Computed properties of HfTaNb2C4 (I-4m2)

The starting structure is that of TaC (Fm-3m), with 1/2 of the Ta replaced by Nb and 1/4 of the Ta replaced by Hf in one ordered arrangement.

PBEsol: plane-wave DFT, gave the structure
PET-OMAD-S: machine-learned potential, relaxed for itself

Computing times, on virtual CPUs of a shared Intel Xeon (Granite Rapids) server
Method | k-points | One run
PBEsol | 11×11×11 | 2.9 min on 1 CPU
r2SCAN | 11×11×11 | 2.1 min on 1 CPU
PET-OMAD-S | n/a | under 1 s on 1 CPU
One run is the wall time to compute the 8-atom cell from scratch, at fixed geometry with those k-points, plus any analysis of its bands, orbitals and charges, which differs between methods.

The formation energy's elemental references include diamond-cubic C. The resistivity is only the part that phonons cause in a perfect, ordered crystal, by the Boltzmann equation with harmonic phonons and no thermal expansion. In tests, half of 39 compounds measured 1.2 to 2 times PBEsol's, in part from their defects. A third measured more, carbides often several times as much, and a few somewhat less. Spin-orbit coupling is left out, and can matter with Hf or Ta: in tests with Ta, W, Re, Ir and Pt, leaving it out put the resistivity 4 to 36% low. The mean over directions is the inverse of the mean conductivity, and is near a polycrystal's value.

data_HfTaNb2C4
_symmetry_space_group_name_H-M 'I-4m2'
_symmetry_Int_Tables_number 119
_cell_length_a 4.486
_cell_length_b 4.486
_cell_length_c 8.952
_cell_angle_alpha 90
_cell_angle_beta 90
_cell_angle_gamma 90
loop_
_atom_site_label
_atom_site_fract_x
_atom_site_fract_y
_atom_site_fract_z
C1 0 0 0.248
C2 0.5 0 0.0002
Nb1 0 0 0.5
Nb2 0.5 0 0.25
Hf1 0 0.5 0.25
Ta1 0 0 0

Property | Method and value
Formation energy (eV/atom) | PBEsol gives −0.751, PET-OMAD-S gives −0.764
Volume per atom (Å³) | PBEsol gives 11.26, PET-OMAD-S gives 11.26
Resistivity from phonons at 300 K (mean over directions), in μΩ cm | PBEsol gives 21.3
Bulk modulus (GPa) | PBEsol gives 309, PET-OMAD-S gives 273

It has no band gap in PBEsol.

At 0 K, PBEsol finds no imaginary vibration in a supercell of 216 atoms.